Crystal record: FeCu4SeS3 (Cm)

FeCu4SeS3 was derived from FeCu4S4 (I-42m) by replacing 25% of the S by Se in an ordered pattern.

How was it computed?
We optimised the atoms and lattice with plane-wave r2SCAN in VASP, keeping the symmetry. For comparison we relaxed it with PBEsol (GPAW) and the machine-learned potential MACE-MPA-0.

Computing times, on virtual CPUs of a shared AMD EPYC server
Method | k-points | One run
r2SCAN (VASP) | 8×8×8 | not given
PBEsol (GPAW) | 8×8×8 | 7.1 min on 8 CPUs
HSE06 (VASP) | 4×4×4 | not given
MACE-MPA-0 | n/a | under 1 s on 1 CPU
PBEsol+DMFT (w2dynamics) | 8×8×6 | not given
One run is the wall time to compute the 9-atom cell from scratch, at fixed geometry with those k-points, plus any analysis of its bands, orbitals and charges, which differs between methods. DMFT's k-points and times are for primitive cells, which can have fewer atoms, and one run covers its bands and all the iterations of its loop.

r2SCAN tends to overstate a metal's moments. The formation energy's elemental references include the S8 molecule. The spins were started parallel, and another order may lie lower.

Where are the atoms?
The crystal is monoclinic (Cm). Its primitive cell in JSON:
{"lattice_angstrom": [[-2.6887, 2.6887, 5.3305], [2.7222, -2.7222, 5.3639], [2.6632, 2.6968, -5.3472]], "species": ["Se", "S", "S", "S", "Fe", "Cu", "Cu", "Cu", "Cu"], "fractional": [[0.8776, 0.3812, 0.0], [0.6287, 0.6278, 0.506], [0.3692, 0.8762, 0.0], [0.1228, 0.1218, 0.494], [0.0019, 0.9977, 0.0], [0.0043, 0.4967, 0.5123], [0.4921, 0.9844, 0.4877], [0.2687, 0.2429, 0.0], [0.7346, 0.7714, 0.0]]}

What is known of its stability?
At 0 K, MACE-MPA-0 finds no imaginary vibration in a supercell of 72 atoms.

What does the calculation predict?
Property | Method and value
Formation energy (eV/atom) | r2SCAN gives −0.367, PBEsol gives −0.265, MACE-MPA-0 gives −0.249
Spin moment per atom (μB) | r2SCAN gives 0.44, PBEsol gives 0.44
Volume per atom (Å³) | r2SCAN gives 17.23, PBEsol gives 16.81, MACE-MPA-0 gives 17.54
Bulk modulus (GPa) | MACE-MPA-0 gives 62

It has no band gap in r2SCAN, and the states at the Fermi level are mainly Cu d and S p. Dynamical mean-field theory (PBEsol+DMFT in w2dynamics; U = 9.4 eV and J = 0.98 eV on Cu d; U = 6.6 eV and J = 0.82 eV on Fe d; a static U of 3 eV on S p and 3 eV on Se p) describes the paramagnet at 600 K. Such results depend on U and J, and some true Mott insulators stay metals. The paramagnet is a bad metal, in which d electrons of Fe scatter too strongly to form quasiparticles, so it has no mass enhancement. It has unscreened d moments of up to 2.8 μB.